Relaxed structures: VAl3

In VAl3, every Al atom was replaced by Si, Cd or Pt. Each began in the structure of VAl3, and the atoms and the lattice relaxed within its symmetry.

VSi3 (I4/mmm), unstable to distortion according to a learned potential, relaxed in LDA (VASP):
{"group": "I4/mmm", "cell": {"a": 3.581, "c": 7.832}, "sites": [["Si", "2b", 0, 0, 0.5], ["Si", "4d", 0, 0.5, 0.25], ["V", "2a", 0, 0, 0]]}

VSi3 (I4/mmm), unstable to distortion according to a learned potential, relaxed in r2SCAN (our DFT code):
{"group": "I4/mmm", "cell": {"a": 3.589, "c": 7.857}, "sites": [["Si", "2b", 0, 0, 0.5], ["Si", "4d", 0, 0.5, 0.25], ["V", "2a", 0, 0, 0]]}

VCd3 (I4/mmm), spin-polarized, relaxed in r2SCAN (our DFT code):
{"group": "I4/mmm", "cell": {"a": 4.208, "c": 8.968}, "sites": [["Cd", "2b", 0, 0, 0.5], ["Cd", "4d", 0, 0.5, 0.25], ["V", "2a", 0, 0, 0]]}

VCd3 (I4/mmm), spin-polarized, relaxed in PW91 (SIESTA):
{"group": "I4/mmm", "cell": {"a": 4.269, "c": 8.92}, "sites": [["Cd", "2b", 0, 0, 0.5], ["Cd", "4d", 0, 0.5, 0.25], ["V", "2a", 0, 0, 0]]}

VPt3 (I4/mmm), spin-polarized, relaxed in LDA (VASP):
{"group": "I4/mmm", "cell": {"a": 3.828, "c": 7.746}, "sites": [["Pt", "2b", 0, 0, 0.5], ["Pt", "4d", 0, 0.5, 0.25], ["V", "2a", 0, 0, 0]]}

VCd3 (I4/mmm), held on the lattice of VAl3, spin-polarized, relaxed in PBEsol (our DFT code):
{"group": "I4/mmm", "cell": {"a": 3.738, "c": 8.246}, "sites": [["Cd", "2b", 0, 0, 0.5], ["Cd", "4d", 0, 0.5, 0.25], ["V", "2a", 0, 0, 0]]}

VCd3 (I4/mmm), held on the lattice of VAl3, spin-polarized, relaxed in LDA (VASP) (doubtful):
{"group": "I4/mmm", "cell": {"a": 3.709, "c": 8.193}, "sites": [["Cd", "2b", 0, 0, 0.5], ["Cd", "4d", 0, 0.5, 0.25], ["V", "2a", 0, 0, 0]]}

VCd3 (I4/mmm), held on the lattice of VAl3, spin-polarized, relaxed in r2SCAN (our DFT code):
{"group": "I4/mmm", "cell": {"a": 3.744, "c": 8.24}, "sites": [["Cd", "2b", 0, 0, 0.5], ["Cd", "4d", 0, 0.5, 0.25], ["V", "2a", 0, 0, 0]]}
